Monoclinic In4AlN2As3 from first principles

This crystal was modelled from In4AlP2As3 (R3m; itself made from InAs by substitution) by replacing P by N.

We optimised the atoms and lattice with plane-wave r2SCAN in VASP, keeping the symmetry. For comparison we relaxed it with PBEsol (VASP).

Computing times, on virtual CPUs of a shared Intel Xeon server
Method | k-points | One run
r2SCAN (VASP) | 8×8×8 | 3.1 min on 16 CPUs
PBEsol (VASP) | 8×8×8 | 3.5 min on 8 CPUs
One run is the wall time to compute the 10-atom cell from scratch, at fixed geometry with those k-points, plus any analysis of its bands, orbitals and charges, which differs between methods.

A machine-learned potential finds that this structure, once disturbed, distorts and gains at least 148 meV per atom. The density of states is a broadened average over interpolated bands, and can be 20% or more from the value at the Fermi level itself.

Monoclinic, Cm (No. 8), with a = 6.695 Å, b = 4.001 Å, c = 16.476 Å, β = 97.7°
Al 2a (0.072, 0, 0.1414)
N 2a (0.017, 0, 0.0290), 2a (0.375, 0, 0.1709)
As 2a (0.612, 0, 0.8335), 2a (0.198, 0, 0.6043), 2a (0.790, 0, 0.3752)
In 2a (0.674, 0, 0.9952), 2a (0.250, 0, 0.7639), 2a (0.835, 0, 0.5336), 2a (0.427, 0, 0.3030)

Method | Formation energy (eV/atom) | Volume per atom (Å³) | Density of states at E_F (states/eV per atom)
r2SCAN | −0.149 | 21.87 | 0.09
PBEsol | −0.020 | 21.52 | 0.10

It has no band gap in r2SCAN.

The machine-learned potential MACE-MPA-0 relaxes the crystal into a higher symmetry, or very nearly so.